Crystal record: V2RhAuNi8 (P-4m2)

This crystal was derived from VPdNi4 (F-43m) by replacing 50% of the Pd by Au in an ordered pattern, then replacing Pd by Rh.

Method
Structure relaxed by PBEsol in the program Quantum ESPRESSO. Also run on that structure: r2SCAN (VASP). Relaxed separately: the machine-learned potential MACE-MPA-0.

Computing times, on virtual CPUs of a shared Intel Xeon server
Method | k-points | One run
PBEsol (Quantum ESPRESSO) | 7×7×5 | 3.6 min on 8 CPUs
r2SCAN (VASP) | 7×7×5 | not given
MVS (VASP) | 7×7×5 | not given
RPA@r2SCAN (VASP) | n/a | not given
MACE-MPA-0 | n/a | under 1 s on 1 CPU
One run is the wall time to compute the 12-atom cell from scratch, at fixed geometry with those k-points, plus any analysis of its bands, orbitals and charges, which differs between methods. The RPA's time for a cell covers about twenty starts of its program, on the primitive cell and several k-meshes, which count as one run.

The properties listed below are for a state with no moment on Ni. The density of states is a broadened average over interpolated bands, and can be 20% or more from the value at the Fermi level itself.

Structure
data_V2RhAuNi8
_symmetry_space_group_name_H-M 'P-4m2'
_symmetry_Int_Tables_number 115
_cell_length_a 4.607
_cell_length_b 4.607
_cell_length_c 6.53
_cell_angle_alpha 90
_cell_angle_beta 90
_cell_angle_gamma 90
loop_
_atom_site_label
_atom_site_fract_x
_atom_site_fract_y
_atom_site_fract_z
V1 0 0.5 0.2316
Ni1 0.248 0 0.3734
Ni2 0.5 0.249 0.1234
Au1 0.5 0.5 0.5
Rh1 0 0 0

Stability
At 0 K, MACE-MPA-0 finds no imaginary vibration in a supercell of 48 atoms. The RPA's numerical error is about 5 meV per atom in a crystal with a clear gap and 15 in one without, or at times three times that, so it doesn't resolve smaller differences. Its formation energies count from magnetic elements whose own energies can be 0.1 to 0.2 eV per atom off. In RPA@r2SCAN (VASP), at the PBEsol geometry and so with some strain energy, this crystal's formation energy from the elements is −0.046 eV/atom.

Properties
Property | PBEsol | MACE-MPA-0 | r2SCAN
Formation energy (eV/atom) | −0.099 | −0.072 | n/a
Volume per atom (Å³) | 11.55 | 12.19 | n/a
Bulk modulus (GPa) | n/a | 221 | n/a
Density of states within 0.4 eV of E_F (states/eV per atom) | 1.09 | n/a | 1.00

It has no band gap in PBEsol, and the states at the Fermi level are mainly Ni d.